Relaxed structures: In2AsSb

A uniaxial stress strained In2AsSb along [1-100]. Positive strain is tensile. Indices refer to the conventional cell of the ordered crystal (R3m). On the cubic axes of the simpler crystal in which As and Sb aren't told apart, [1-100] is of the type <211>. The atoms and the rest of the lattice relaxed, so that the only stress is the imposed one.

In2AsSb (R3m), -1% uniaxial strain along [1-100], relaxed in PBEsol (VASP):
{"group": "Cm", "cell": {"a": 7.652, "b": 4.484, "c": 14.827, "beta": 100.2}, "sites": [["As", "2a", 0.0611, 0.5, 0.6812], ["As", "2a", 0.3161, 0.5, 0.4451], ["In", "2a", 0.2448, 0, 0.7357], ["In", "2a", 0.254, 0.5, 0.2647], ["In", "2a", 0.4987, 0.5, 0.0009], ["In", "2a", 0.4998, 0, 0.4997], ["Sb", "2a", 0.0654, 0, 0.1931], ["Sb", "2a", 0.31, 0, 0.9295]]}

In2AsSb (R3m), +1% uniaxial strain along [1-100], relaxed in PBEsol (VASP):
{"group": "Cm", "cell": {"a": 7.807, "b": 4.441, "c": 14.763, "beta": 99.87}, "sites": [["As", "2a", 0.0599, 0.5, 0.6816], ["As", "2a", 0.3141, 0.5, 0.4455], ["In", "2a", 0.0017, 0, 0.0005], ["In", "2a", 0.2454, 0, 0.7353], ["In", "2a", 0.2559, 0.5, 0.2644], ["In", "2a", 0.4998, 0, 0.4994], ["Sb", "2a", 0.0636, 0, 0.1935], ["Sb", "2a", 0.3097, 0, 0.9298]]}

In2AsSb (R3m), +2% uniaxial strain along [1-100], relaxed in PBEsol (VASP):
{"group": "Cm", "cell": {"a": 7.884, "b": 4.427, "c": 14.724, "beta": 99.73}, "sites": [["As", "2a", 0.0594, 0.5, 0.6818], ["As", "2a", 0.3134, 0.5, 0.4457], ["In", "2a", 0.0025, 0, 0.0002], ["In", "2a", 0.2456, 0, 0.7351], ["In", "2a", 0.2564, 0.5, 0.2642], ["In", "2a", 0.4998, 0, 0.4992], ["Sb", "2a", 0.0632, 0, 0.1937], ["Sb", "2a", 0.3096, 0, 0.9301]]}

In2AsSb (R3m), +2% uniaxial strain along [1-100], other dimensions held, relaxed in PBEsol (VASP):
{"group": "Cm", "cell": {"a": 7.884, "b": 4.463, "c": 14.804, "beta": 100.23}, "sites": [["As", "2a", 0.1864, 0, 0.5545], ["As", "2a", 0.44, 0, 0.3183], ["In", "2a", 0.0001, 0.5, 0.5008], ["In", "2a", 0.244, 0, 0.7359], ["In", "2a", 0.2539, 0.5, 0.2648], ["In", "2a", 0.4979, 0.5, 0.9998], ["Sb", "2a", 0.1906, 0.5, 0.0698], ["Sb", "2a", 0.4371, 0.5, 0.8062]]}
